Relaxed structures: ZnSb2Te

In ZnSb2Te, every Te atom was replaced by S or Se. Each began in the structure of ZnSb2Te, and the atoms and the lattice relaxed within its symmetry.

ZnSb2Te (R3m), relaxed in optB88-vdW (VASP):
{"group": "R3m", "cell": {"a": 4.303, "c": 24.061}, "sites": [["Sb", "3a", 0, 0, 0.1549], ["Sb", "3a", 0, 0, 0.8861], ["Te", "3a", 0, 0, 0.3715], ["Zn", "3a", 0, 0, 0.9997]]}

ZnSb2Te (R3m), relaxed in PBEsol+D3 (SIESTA):
{"group": "R3m", "cell": {"a": 4.231, "c": 22.95}, "sites": [["Sb", "3a", 0, 0, 0.1144], ["Sb", "3a", 0, 0, 0.8479], ["Te", "3a", 0, 0, 0.6255], ["Zn", "3a", 0, 0, 0]]}

ZnSb2S (R3m), relaxed in rVV10 (our DFT code):
{"group": "R3m", "cell": {"a": 4.039, "c": 24.274}, "sites": [["S", "3a", 0, 0, 0.3609], ["Sb", "3a", 0, 0, 0.1531], ["Sb", "3a", 0, 0, 0.8887], ["Zn", "3a", 0, 0, 0.0096]]}

ZnSb2S (R3m), relaxed in optB88-vdW (VASP):
{"group": "R3m", "cell": {"a": 4.014, "c": 24.275}, "sites": [["S", "3a", 0, 0, 0.3607], ["Sb", "3a", 0, 0, 0.1532], ["Sb", "3a", 0, 0, 0.889], ["Zn", "3a", 0, 0, 0.0092]]}

ZnSb2S (R3m), relaxed in HSE06+D3(BJ) (our DFT code):
{"group": "R3m", "cell": {"a": 3.939, "c": 23.231}, "sites": [["S", "3a", 0, 0, 0.6377], ["Sb", "3a", 0, 0, 0.1116], ["Sb", "3a", 0, 0, 0.8482], ["Zn", "3a", 0, 0, 0.9904]]}

ZnSb2S (R3m), relaxed in PBEsol+D3 (SIESTA):
{"group": "R3m", "cell": {"a": 3.955, "c": 22.769}, "sites": [["S", "3a", 0, 0, 0.3642], ["Sb", "3a", 0, 0, 0.1491], ["Sb", "3a", 0, 0, 0.8891], ["Zn", "3a", 0, 0, 0.0098]]}

ZnSb2Se (R3m), relaxed in rVV10 (our DFT code):
{"group": "R3m", "cell": {"a": 4.155, "c": 24.106}, "sites": [["Sb", "3a", 0, 0, 0.1534], ["Sb", "3a", 0, 0, 0.8875], ["Se", "3a", 0, 0, 0.3665], ["Zn", "3a", 0, 0, 0.0048]]}

ZnSb2Se (R3m), relaxed in optB88-vdW (VASP):
{"group": "R3m", "cell": {"a": 4.127, "c": 24.067}, "sites": [["Sb", "3a", 0, 0, 0.1534], ["Sb", "3a", 0, 0, 0.8878], ["Se", "3a", 0, 0, 0.3665], ["Zn", "3a", 0, 0, 0.0046]]}

ZnSb2Se (R3m), relaxed in HSE06+D3(BJ) (our DFT code):
{"group": "R3m", "cell": {"a": 4.033, "c": 23.127}, "sites": [["Sb", "3a", 0, 0, 0.1129], ["Sb", "3a", 0, 0, 0.848], ["Se", "3a", 0, 0, 0.6317], ["Zn", "3a", 0, 0, 0.9952]]}

ZnSb2Se (R3m), relaxed in PBEsol+D3 (SIESTA):
{"group": "R3m", "cell": {"a": 4.068, "c": 22.678}, "sites": [["Sb", "3a", 0, 0, 0.1125], ["Sb", "3a", 0, 0, 0.8504], ["Se", "3a", 0, 0, 0.6304], ["Zn", "3a", 0, 0, 0.9945]]}

ZnSb2Se (R3m), held on the lattice of ZnSb2Te, relaxed in r2SCAN+D3(BJ) (our DFT code):
{"group": "R3m", "cell": {"a": 4.238, "c": 23.946}, "sites": [["Sb", "3a", 0, 0, 0.1124], ["Sb", "3a", 0, 0, 0.8436], ["Se", "3a", 0, 0, 0.6387], ["Zn", "3a", 0, 0, 0.993]]}

ZnSb2Se (R3m), held on the lattice of ZnSb2Te, relaxed in rVV10 (our DFT code):
{"group": "R3m", "cell": {"a": 4.33, "c": 24.178}, "sites": [["Sb", "3a", 0, 0, 0.1135], ["Sb", "3a", 0, 0, 0.8451], ["Se", "3a", 0, 0, 0.6363], ["Zn", "3a", 0, 0, 0.9928]]}

ZnSb2Se (R3m), held on the lattice of ZnSb2Te, relaxed in optB88-vdW (VASP):
{"group": "R3m", "cell": {"a": 4.303, "c": 24.061}, "sites": [["Sb", "3a", 0, 0, 0.1547], ["Sb", "3a", 0, 0, 0.8868], ["Se", "3a", 0, 0, 0.3637], ["Zn", "3a", 0, 0, 0.007]]}

ZnSb2Se (R3m), held on the lattice of ZnSb2Te, relaxed in HSE06+D3(BJ) (our DFT code):
{"group": "R3m", "cell": {"a": 4.191, "c": 23.201}, "sites": [["Sb", "3a", 0, 0, 0.1533], ["Sb", "3a", 0, 0, 0.8862], ["Se", "3a", 0, 0, 0.3654], ["Zn", "3a", 0, 0, 0.0073]]}

ZnSb2Se (R3m), held on the lattice of ZnSb2Te, relaxed in PBEsol+D3 (SIESTA):
{"group": "R3m", "cell": {"a": 4.231, "c": 22.953}, "sites": [["Sb", "3a", 0, 0, 0.1131], ["Sb", "3a", 0, 0, 0.8483], ["Se", "3a", 0, 0, 0.6347], ["Zn", "3a", 0, 0, 0.9916]]}
